Relaxed structures from a DFT study of vanadium (V, which isn't a vacancy) on Ge's site in GeSe2 (I-42d)

They can include metastable forms and reference structures, such as a clean host or a free molecule. Learned potentials proposed many of the starting structures, and made any amorphous part.

A periodic cell (Ge15Se32V, charge +1), relaxed in DD-RSH-CAM:
48
Lattice="-11.5864 0 0 0 -11.5864 0 -5.7932 -5.7932 9.6418" pbc="T T T"
Ge -5.794 -11.583 0.01
Ge -5.799 -5.791 0
Se -10.244 -10.183 1.15
Se -4.365 -10.146 1.206
Se -1.432 -7.27 1.164
Se -7.214 -7.249 1.204
Se -10.164 -4.337 1.169
Se -4.381 -4.342 1.205
Se -7.226 -1.444 1.195
Se -1.36 -1.416 1.159
Ge -11.628 -8.665 2.44
Ge -5.785 -8.684 2.406
Ge -11.551 -2.931 2.434
Ge -5.798 -2.888 2.402
Se -10.132 -13.064 3.627
Se -4.337 -13.042 3.59
Se -13.025 -10.112 3.649
Se -7.238 -10.105 3.606
Se -10.15 -7.263 3.603
Se -4.332 -7.266 3.613
Se -13.06 -4.326 3.575
Se -7.239 -4.306 3.618
Ge -8.674 -14.476 4.837
Ge -8.696 -8.698 4.806
Ge -2.908 -8.689 4.838
Ge -2.899 -2.881 4.791
Se -13.066 -13.05 6.025
Se -10.111 -10.14 6.02
Se -4.328 -10.138 6.039
Se -7.274 -7.237 6.001
Se -10.112 -4.329 6.046
Se -4.318 -4.349 5.986
Se -7.261 -13.046 6.055
Se -13.058 -7.251 6.053
Ge -14.481 -11.592 7.23
Ge -8.69 -11.578 7.237
Ge -8.715 -5.822 7.206
Ge -14.446 -5.741 7.194
Se -15.933 -13.018 8.431
Se -10.133 -12.996 8.439
Se -13.034 -10.168 8.428
Se -7.23 -10.152 8.43
Se -7.183 -16.028 8.482
Se -13.047 -15.938 8.468
Se -10.11 -7.216 8.473
Se -15.953 -7.138 8.48
Ge -5.796 -11.592 9.62
V -5.791 -5.81 9.64

A periodic cell (Ge15Se32V, net moment 1 μB), relaxed in DD-RSH-CAM:
48
Lattice="-11.5864 0 0 0 -11.5864 0 -5.7932 -5.7932 9.6418" pbc="T T T"
Ge -5.805 -11.575 0.009
Ge -5.798 -5.787 0
Se -10.213 -10.168 1.215
Se -4.376 -10.146 1.224
Se -7.21 -7.25 1.199
Se -1.431 -7.239 1.176
Se -10.162 -4.346 1.179
Se -4.383 -4.335 1.205
Se -7.229 -1.437 1.206
Se -1.404 -1.435 1.196
Ge -11.594 -8.664 2.401
Ge -5.79 -8.683 2.423
Ge -11.599 -2.921 2.388
Ge -5.804 -2.885 2.41
Se -10.14 -13.081 3.58
Se -4.343 -13.052 3.604
Se -13.029 -10.083 3.62
Se -7.233 -10.101 3.634
Se -4.342 -7.256 3.621
Se -10.159 -7.245 3.615
Se -13.033 -4.335 3.612
Se -7.239 -4.306 3.627
Ge -8.706 -14.479 4.82
Ge -14.478 -8.674 4.832
Ge -8.708 -8.676 4.803
Ge -2.891 -2.894 4.794
Se -13.058 -13.037 6.01
Se -7.282 -13.036 6.023
Se -10.128 -10.134 6.003
Se -4.318 -10.142 6.01
Se -13.04 -7.226 6.015
Se -7.305 -7.233 6.025
Se -10.139 -4.344 6.002
Se -4.295 -4.342 6.011
Ge -14.484 -11.592 7.213
Ge -8.704 -11.573 7.213
Ge -14.457 -5.781 7.222
Ge -8.721 -5.776 7.226
Se -7.22 -15.981 8.419
Se -13.036 -15.939 8.446
Se -15.941 -13.007 8.416
Se -10.131 -12.993 8.442
Se -13.046 -10.174 8.433
Se -7.234 -10.163 8.406
Se -15.951 -7.166 8.405
Se -10.143 -7.199 8.451
Ge -5.797 -11.583 9.622
V -5.805 -5.796 9.63

A periodic cell (Ge15Se32V, charge -1, net moment 2 μB), relaxed in DD-RSH-CAM:
48
Lattice="-11.5864 0 0 0 -11.5864 0 -5.7932 -5.7932 9.6418" pbc="T T T"
Ge -5.792 -11.582 0.003
Ge -5.796 -5.794 0.001
V 0 -0.005 -0.001
Se -10.123 -10.054 1.175
Se -4.374 -10.15 1.233
Se -7.217 -7.256 1.193
Se -1.407 -7.23 1.222
Se -10.192 -4.366 1.223
Se -4.376 -4.337 1.194
Se -1.478 -1.539 1.164
Se -7.213 -1.445 1.212
Ge -11.522 -8.674 2.39
Ge -5.793 -8.688 2.419
Ge -11.663 -2.912 2.383
Ge -5.793 -2.892 2.414
Se -10.155 -13.076 3.541
Se -13.006 -10.095 3.572
Se -4.328 -7.273 3.606
Se -7.243 -4.308 3.614
Se -4.349 -13.088 3.651
Se -7.231 -10.077 3.664
Se -10.156 -7.233 3.675
Se -13.019 -4.354 3.679
Ge -14.442 -8.689 4.799
Ge -8.692 -8.649 4.849
Ge -14.488 -2.936 4.845
Ge -8.728 -2.889 4.789
Se -13.066 -13.047 6.028
Se -7.296 -13.03 5.985
Se -10.114 -10.132 6.024
Se -4.292 -10.147 5.981
Se -13.022 -7.224 5.966
Se -10.146 -4.352 5.96
Se -7.284 -7.219 6.079
Se -4.31 -4.368 6.077
Ge -14.483 -11.587 7.217
Ge -8.692 -11.586 7.215
Ge -14.464 -5.854 7.246
Ge -8.698 -5.712 7.247
Se -13.01 -15.974 8.409
Se -15.937 -13.004 8.414
Se -10.126 -13.001 8.447
Se -13.043 -10.17 8.442
Se -7.235 -10.172 8.41
Se -10.146 -7.182 8.413
Se -7.313 -15.907 8.463
Se -15.829 -7.256 8.47
Ge -5.797 -11.591 9.635

A periodic cell (Ge15Se32V, charge -2, net moment 1 μB), relaxed in DD-RSH-CAM:
48
Lattice="-11.5864 0 0 0 -11.5864 0 -5.7932 -5.7932 9.6418" pbc="T T T"
Ge -11.583 -5.835 0.006
Ge -5.782 -0.007 0.003
V -11.514 -11.777 0.43
Se -1.747 -1.742 0.894
Se -10.074 -9.884 1.145
Se -4.349 -10.169 1.236
Se -7.175 -7.256 1.196
Se -4.308 -4.338 1.153
Se -7.153 -1.479 1.246
Se -1.416 -7.224 1.263
Se -10.273 -4.376 1.274
Ge -11.887 -2.91 2.26
Ge -5.769 -8.703 2.419
Ge -11.498 -8.625 2.437
Ge -5.724 -2.939 2.429
Se -10.524 -12.743 2.916
Se -12.942 -10.085 3.641
Se -4.308 -7.286 3.608
Se -7.155 -4.328 3.626
Se -4.292 -13.113 3.669
Se -7.218 -10.07 3.668
Se -10.166 -7.203 3.784
Se -12.99 -4.361 3.787
Ge -8.768 -2.772 4.587
Ge -14.43 -8.685 4.83
Ge -8.674 -8.654 4.889
Ge -14.494 -2.967 4.918
Se -7.243 -13.1 5.997
Se -10.067 -10.213 6.008
Se -4.28 -10.155 6
Se -13.064 -7.181 6.016
Se -10.005 -4.336 5.987
Se -13.059 -13.069 6.088
Se -7.255 -7.287 6.161
Se -4.342 -4.355 6.166
Ge -8.619 -11.659 7.191
Ge -14.461 -11.576 7.255
Ge -8.594 -5.678 7.316
Ge -14.537 -5.871 7.35
Se -10.186 -7.156 8.331
Se -15.889 -13.024 8.445
Se -10.114 -13.032 8.423
Se -7.212 -10.224 8.401
Se -13.041 -15.979 8.462
Se -13.018 -10.165 8.482
Se -7.112 -16.067 8.629
Se -15.799 -7.312 8.62
Ge -11.535 -11.598 9.639

A periodic cell (Ge15Se32V, charge -3, net moment 2 μB), relaxed in DD-RSH-CAM:
48
Lattice="-11.5864 0 0 0 -11.5864 0 -5.7932 -5.7932 9.6418" pbc="T T T"
Ge -5.776 -5.698 0.087
Se -1.32 -1.354 0.997
Se -10.136 -10.044 1.064
Se -4.399 -10.011 1.127
Se -1.406 -7.237 1.122
Se -7.247 -7.188 1.204
Se -10.199 -4.449 1.276
Se -4.316 -4.33 1.328
Se -7.081 -1.408 1.311
Ge -11.552 -8.718 2.287
Ge -11.688 -2.827 2.292
Ge -5.868 -8.688 2.4
Ge -5.605 -2.742 2.562
Se -10.056 -13.05 3.42
Se -13.058 -10.111 3.467
Se -4.357 -7.291 3.549
Se -4.147 -12.962 3.704
Se -7.29 -10.076 3.679
Se -10.236 -7.283 3.65
Se -7.112 -4.211 3.676
Se -12.978 -4.12 3.713
Ge -2.85 -8.682 4.734
Ge -8.739 -2.872 4.754
Ge -8.737 -8.63 4.867
Ge -14.493 -14.49 5.257
Se -13.099 -7.107 5.822
Se -12.897 -12.694 5.928
Se -10.173 -4.382 5.852
Se -7.344 -13.034 6.03
Se -10.146 -10.129 6.042
Se -7.283 -7.168 6.033
Se -4.245 -10.031 6.052
Se -4.909 -4.965 6.891
Ge -8.704 -11.552 7.25
Ge -14.348 -11.462 7.226
Ge -8.741 -5.686 7.228
Ge -14.579 -6.142 7.425
Se -13.069 -16.085 8.32
Se -15.861 -12.953 8.297
Se -10.216 -7.194 8.318
Se -7.19 -10.146 8.39
Se -10.109 -12.933 8.543
Se -13.05 -10.043 8.617
Se -7.618 -15.902 8.668
Se -15.462 -7.59 8.968
V -5.569 -5.78 9.179
Ge -11.568 -17.353 9.609
Ge -17.33 -11.599 9.582

A periodic cell (Ge15Se32V, charge -2, net moment 3 μB), relaxed in DD-RSH-CAM:
48
Lattice="-11.5864 0 0 0 -11.5864 0 -5.7932 -5.7932 9.6418" pbc="T T T"
Ge -5.783 -11.584 0.012
Ge -5.794 -5.795 0.013
Se -1.512 -1.508 1.135
Se -10.089 -10.078 1.153
Se -7.216 -7.267 1.196
Se -1.373 -7.239 1.24
Se -10.238 -4.355 1.242
Se -4.37 -4.332 1.2
Se -4.388 -10.156 1.277
Se -7.191 -1.44 1.251
Ge -11.737 -2.856 2.344
Ge -11.455 -8.722 2.35
Ge -5.783 -2.898 2.444
Ge -5.804 -8.691 2.452
Se -10.16 -13.057 3.48
Se -13.006 -10.108 3.516
Se -4.329 -7.267 3.615
Se -7.251 -4.316 3.618
Se -4.366 -13.11 3.721
Se -7.232 -10.07 3.718
Se -10.153 -7.236 3.683
Se -13.02 -4.35 3.688
Ge -8.769 -2.877 4.745
Ge -14.41 -8.702 4.761
Ge -8.692 -8.622 4.879
Ge -14.485 -2.966 4.884
Se -7.332 -13.015 5.944
Se -12.973 -7.225 5.873
Se -10.198 -4.357 5.866
Se -4.264 -10.15 5.959
Se -13.066 -13.065 6.066
Se -10.115 -10.107 6.062
Se -7.326 -7.153 6.119
Se -4.254 -4.439 6.136
Ge -14.483 -11.583 7.23
Ge -8.697 -11.59 7.223
Ge -14.398 -5.958 7.282
Ge -8.755 -5.612 7.264
Se -12.985 -15.988 8.398
Se -15.93 -13.012 8.416
Se -7.238 -10.171 8.407
Se -10.161 -7.17 8.391
Se -7.526 -15.743 8.507
Se -10.114 -13.008 8.476
Se -13.048 -10.166 8.467
Se -15.612 -7.404 8.548
V -5.795 -5.788 9.392
Ge -5.799 -11.594 9.632
